Relaxed structures: Cs2GeClBr3

In Cs2GeClBr3, every Cs atom was replaced by Rb or Tl. Each began in the structure of Cs2GeClBr3, and the atoms and the lattice relaxed within its symmetry.

Cs2GeClBr3 (Immm), unstable to distortion according to a learned potential, relaxed in r2SCAN (VASP):
{"group": "Immm", "cell": {"a": 5.305, "b": 5.5, "c": 18.031}, "sites": [["Br", "2d", 0, 0.5, 0], ["Br", "4i", 0, 0, 0.1566], ["Cl", "2b", 0, 0.5, 0.5], ["Cs", "4i", 0, 0, 0.3593], ["Ge", "2a", 0, 0, 0]]}

Cs2GeClBr3 (Immm), unstable to distortion according to a learned potential, relaxed in GAM (VASP):
{"group": "Immm", "cell": {"a": 5.426, "b": 5.653, "c": 18.372}, "sites": [["Br", "2d", 0, 0.5, 0], ["Br", "4i", 0, 0, 0.1586], ["Cl", "2b", 0, 0.5, 0.5], ["Cs", "4i", 0, 0, 0.3579], ["Ge", "2a", 0, 0, 0]]}

Cs2GeClBr3 (Immm), unstable to distortion according to a learned potential, relaxed in rSCAN (VASP):
{"group": "Immm", "cell": {"a": 5.3, "b": 5.496, "c": 18.015}, "sites": [["Br", "2d", 0, 0.5, 0], ["Br", "4i", 0, 0, 0.1566], ["Cl", "2b", 0, 0.5, 0.5], ["Cs", "4i", 0, 0, 0.3595], ["Ge", "2a", 0, 0, 0]]}

Cs2GeClBr3 (Immm), unstable to distortion according to a learned potential, relaxed in WC (SIESTA):
{"group": "Immm", "cell": {"a": 5.279, "b": 5.472, "c": 17.807}, "sites": [["Br", "2d", 0, 0.5, 0], ["Br", "4i", 0, 0, 0.1576], ["Cl", "2b", 0, 0.5, 0.5], ["Cs", "4i", 0, 0, 0.3604], ["Ge", "2a", 0, 0, 0]]}

Rb2GeClBr3 (Immm), relaxed in r2SCAN (VASP):
{"group": "Immm", "cell": {"a": 5.217, "b": 5.43, "c": 17.297}, "sites": [["Br", "2d", 0, 0.5, 0], ["Br", "4i", 0, 0, 0.1626], ["Cl", "2b", 0, 0.5, 0.5], ["Ge", "2a", 0, 0, 0], ["Rb", "4i", 0, 0, 0.3607]]}

Rb2GeClBr3 (Immm), relaxed in WC (SIESTA):
{"group": "Immm", "cell": {"a": 5.223, "b": 5.433, "c": 17.204}, "sites": [["Br", "2d", 0, 0.5, 0], ["Br", "4i", 0, 0, 0.1626], ["Cl", "2b", 0, 0.5, 0.5], ["Ge", "2a", 0, 0, 0], ["Rb", "4i", 0, 0, 0.3614]]}

Tl2GeClBr3 (Immm), unstable to distortion according to a learned potential, relaxed in r2SCAN (VASP):
{"group": "Immm", "cell": {"a": 5.152, "b": 5.393, "c": 16.678}, "sites": [["Br", "2d", 0, 0.5, 0], ["Br", "4i", 0, 0, 0.1678], ["Cl", "2b", 0, 0.5, 0.5], ["Ge", "2a", 0, 0, 0], ["Tl", "4i", 0, 0, 0.3591]]}

Tl2GeClBr3 (Immm), unstable to distortion according to a learned potential, relaxed in PBEsol (VASP):
{"group": "Immm", "cell": {"a": 5.096, "b": 5.334, "c": 16.345}, "sites": [["Br", "2d", 0, 0.5, 0], ["Br", "4i", 0, 0, 0.1689], ["Cl", "2b", 0, 0.5, 0.5], ["Ge", "2a", 0, 0, 0], ["Tl", "4i", 0, 0, 0.3599]]}

Tl2GeClBr3 (Immm), unstable to distortion according to a learned potential, relaxed in GAM (VASP):
{"group": "Immm", "cell": {"a": 5.294, "b": 5.588, "c": 17.344}, "sites": [["Br", "2d", 0, 0.5, 0], ["Br", "4i", 0, 0, 0.1672], ["Cl", "2b", 0, 0.5, 0.5], ["Ge", "2a", 0, 0, 0], ["Tl", "4i", 0, 0, 0.3558]]}

Tl2GeClBr3 (Immm), unstable to distortion according to a learned potential, relaxed in rSCAN (VASP):
{"group": "Immm", "cell": {"a": 5.149, "b": 5.393, "c": 16.667}, "sites": [["Br", "2d", 0, 0.5, 0], ["Br", "4i", 0, 0, 0.1678], ["Cl", "2b", 0, 0.5, 0.5], ["Ge", "2a", 0, 0, 0], ["Tl", "4i", 0, 0, 0.3591]]}

Tl2GeClBr3 (Immm), unstable to distortion according to a learned potential, relaxed in WC (SIESTA):
{"group": "Immm", "cell": {"a": 5.144, "b": 5.372, "c": 16.441}, "sites": [["Br", "2d", 0, 0.5, 0], ["Br", "4i", 0, 0, 0.1689], ["Cl", "2b", 0, 0.5, 0.5], ["Ge", "2a", 0, 0, 0], ["Tl", "4i", 0, 0, 0.3608]]}

Rb2GeClBr3 (Immm), held on the lattice of Cs2GeClBr3, relaxed in r2SCAN (VASP):
{"group": "Immm", "cell": {"a": 5.305, "b": 5.499, "c": 18.029}, "sites": [["Br", "2d", 0, 0.5, 0], ["Br", "4i", 0, 0, 0.1578], ["Cl", "2b", 0, 0.5, 0.5], ["Ge", "2a", 0, 0, 0], ["Rb", "4i", 0, 0, 0.3619]]}

Rb2GeClBr3 (Immm), held on the lattice of Cs2GeClBr3, relaxed in PBEsol (VASP):
{"group": "Immm", "cell": {"a": 5.239, "b": 5.435, "c": 17.745}, "sites": [["Br", "2d", 0, 0.5, 0], ["Br", "4i", 0, 0, 0.1584], ["Cl", "2b", 0, 0.5, 0.5], ["Ge", "2a", 0, 0, 0], ["Rb", "4i", 0, 0, 0.3616]]}

Rb2GeClBr3 (Immm), held on the lattice of Cs2GeClBr3, relaxed in WC (SIESTA):
{"group": "Immm", "cell": {"a": 5.279, "b": 5.472, "c": 17.81}, "sites": [["Br", "2d", 0, 0.5, 0], ["Br", "4i", 0, 0, 0.1585], ["Cl", "2b", 0, 0.5, 0.5], ["Ge", "2a", 0, 0, 0], ["Rb", "4i", 0, 0, 0.3625]]}
